Computed properties of Bi2MnSe4 (Fd-3m)

This crystal was derived from Sc2MnSe4 (Fd-3m) by replacing Sc by Bi.

How was it computed?
We optimised the atoms and lattice with plane-wave PBEsol in our DFT code, keeping the symmetry. We then ran the hybrid HSE06 (our DFT code) on the result.

Computing times, on virtual CPUs of a shared Intel Xeon (Granite Rapids) server
Method | k-points | One run
PBEsol (our DFT code) | 4×4×4 | 80 s on 2 CPUs
r2SCAN (our DFT code) | 4×4×4 | 2.6 min on 2 CPUs
HSE06 (our DFT code) | 3×3×3 | 2.2 min on 6 CPUs
One run is the wall time to compute the 14-atom cell from scratch, at fixed geometry with those k-points, plus any analysis of its bands, orbitals and charges, which differs between methods.

Spin-orbit coupling is left out of the properties listed below, though the crystal holds Bi. The formation energy's elemental references include antiferromagnetic fcc Mn. Bulk Bi2MnSe4 was computed with parallel spins. At its relaxed geometry under PBEsol, the lower of two antiparallel starts ends about 55 meV per magnetic atom lower, so the moment, gap and stability given are not the ground state's.

Where are the atoms?
The crystal is cubic (Fd-3m). Its primitive cell in POSCAR format:
Bi2MnSe4
1.0
0 5.816 5.816
5.816 0 5.816
5.816 5.816 0
Bi Mn Se
4 2 8
Direct
0.625 0.625 0.625
0.125 0.625 0.625
0.625 0.125 0.625
0.625 0.625 0.125
0 0 0
0.25 0.25 0.25
0.876 0.3719 0.876
0.374 0.374 0.8781
0.8781 0.374 0.374
0.374 0.374 0.374
0.3719 0.876 0.876
0.876 0.876 0.876
0.876 0.876 0.3719
0.374 0.8781 0.374

What is known of its stability?
At 0 K, PBEsol finds no imaginary vibration at the zone centre.

What does the calculation predict?
Band gap (eV): PBEsol gives 0.46, HSE06 gives 1.30
Formation energy (eV/atom): PBEsol gives −0.298
Spin moment per atom (μB): PBEsol gives 0.71, HSE06 gives 0.71
Volume per atom (Å³): PBEsol gives 28.10

In PBEsol the valence edge is mainly Se p; the conduction edge is mainly Bi p and Mn s. PBE+U in the program VASP disagrees on the volume per atom, giving 30.28 Å³. The machine-learned potential MACE-MPA-0 disagrees on the formation energy, giving −0.421 eV/atom.

What has been measured?
A sample of this composition has been made, with a cell that fits C2/m (quoted by Eremeev et al., 2018).